Crystal record: RbY2AgS4 (P-6m2)

RbY2AgS4 was derived from RbY2TlS4 (P-6m2) by replacing Tl by Ag.

Our DFT code relaxed the cell in HSE06, with our DFT code's soft PAW datasets, plane waves to 420 eV, Gaussian smearing of 0.02 eV. A copy was also relaxed with r2SCAN (our DFT code), PBEsol+SOC (our DFT code) and the machine-learned potential PET-OMAD-S.

Computing times, on virtual CPUs of a shared AMD EPYC server
Method | k-points | One run
HSE06 (our DFT code) | 7×7×2 | 71 s on 2 CPUs
r2SCAN (our DFT code) | 7×7×2 | 32 s on 1 CPU
PBEsol+SOC (our DFT code) | 7×7×2 | 38 s on 1 CPU
rSCAN (GPAW) | 7×7×2 | not given
DD-r2SCANH (VASP) | 4×4×1 | not given
HSE06+BSE (VASP) | 8×8×2 | not given
PET-OMAD-S | n/a | under 1 s on 1 CPU
One run is the wall time to compute the 8-atom cell from scratch, at fixed geometry with those k-points, plus any analysis of its bands, orbitals and charges, which differs between methods. One run of DD-r2SCANH (VASP) leaves out the run for its permittivity. The time of a method with +BSE in its name includes its semilocal bands and screening, but not the run whose gap it borrows.

A machine-learned potential finds that this structure, once disturbed, distorts and gains at least 38 meV per atom. The formation energy's elemental references include the S8 molecule.

The crystal is hexagonal (P-6m2). Its primitive cell in POSCAR format:
RbY2AgS4
1.0
4.0052 0 0
-2.0026 3.4686 0
0 0 14.152
S Rb Y Ag
4 1 2 1
Direct
0 0 0.3768
0 0 0.6232
0.3333 0.6667 0.1672
0.3333 0.6667 0.8328
0 0 0
0.6667 0.3333 0.2727
0.6667 0.3333 0.7273
0.3333 0.6667 0.5

Rb has 6 S at 3.31 Å; Y has 6 S at 2.74 to 2.75 Å; Ag has 6 S at 2.90 Å.

Property | HSE06 | r2SCAN | PBEsol+SOC | PET-OMAD-S
Band gap (eV) | 3.17 | 2.56 | 1.97 | n/a
Formation energy (eV/atom) | −1.776 | −1.852 | −1.603 | −1.605
Volume per atom (Å³) | 24.58 | 24.56 | 23.51 | 23.48
Harmonic-mean electron mass (m_e) | n/a | 0.706 | 0.684 | n/a
Harmonic-mean hole mass (m_e) | n/a | 1.65 | 1.47 | n/a
Highest TO phonon at Γ (cm⁻¹) | 321 | 320 | 314 | 320

In HSE06 the gap is indirect. Excitons were added by the Bethe-Salpeter equation (HSE06+BSE, in VASP), on r2SCAN bands moved rigidly to the gap of HSE06. The equation's k-mesh and limited bands can put its refractive index 5% off, or 10% near the absorption edge. HSE06's gap is often 1 to 3 eV too narrow in a wide-gap crystal, and about 1 eV in a thin film, which puts the excitons too low by as much, and an index up to 15% too high. In HSE06+BSE, the mean refractive index at 589 nm is 2.56.

At 0 K, HSE06 finds a vibration that is very soft or unstable.